Crystal record: BaSr2CaN2 (P2/m)

This crystal was modelled from Ba2N (R-3m) by making a 1 + 1 superlattice of Ba and Sr (11-20) planes, then making a 1 + 1 superlattice of Ba and Ca (010) planes ({11-20} on the underlying hexagonal axes).

Method
PBE: plane-wave DFT, gave the structure
PET-MAD-S 1.6: machine-learned potential, relaxed for itself
r2SCAN: meta-GGA DFT, relaxed for itself

Computing times, on virtual CPUs of a shared Intel Xeon (Granite Rapids) server
Method | k-points | One run
PBE | 5×5×5 | 79 s on 1 CPU
r2SCAN | 5×5×5 | 2.1 min on 2 CPUs
PET-MAD-S 1.6 | n/a | under 1 s on 1 CPU
One run is the wall time to compute the 12-atom cell from scratch, at fixed geometry with those k-points, plus any analysis of its bands, orbitals and charges, which differs between methods.

The density of states is a broadened average over interpolated bands, and can be 20% or more from the value at the Fermi level itself. A review of the runs doubts the density of states, as the average over energy may be far from the value at the Fermi level itself, and can even change the other way.

Properties
Method | Formation energy (eV/atom) | Volume per atom (Å³) | Bulk modulus (GPa) | Density of states within 0.4 eV of E_F (states/eV per atom)
PBE | −0.550 | 29.77 | n/a | 0.34
PET-MAD-S 1.6 | −0.710 | 28.98 | 28 | n/a
r2SCAN | −0.699 | 29.66 | n/a | 0.29

It has no band gap in PBE.

Stability
At 0 K, PET-MAD-S 1.6 finds no imaginary vibration in a supercell of 24 atoms.

Structure
The crystal is monoclinic, P2/m (No. 10), with a = 6.619 Å, b = 7.690 Å, c = 7.470 Å, β = 110.0°. Its sites are N 2i (0, 0.234, 0), 1d (1/2, 0, 0), 1e (1/2, 1/2, 0); Sr 4o (0.744, 0.244, 0.200); Ca 2m (0.235, 0, 0.171); Ba 2n (0.247, 1/2, 0.212).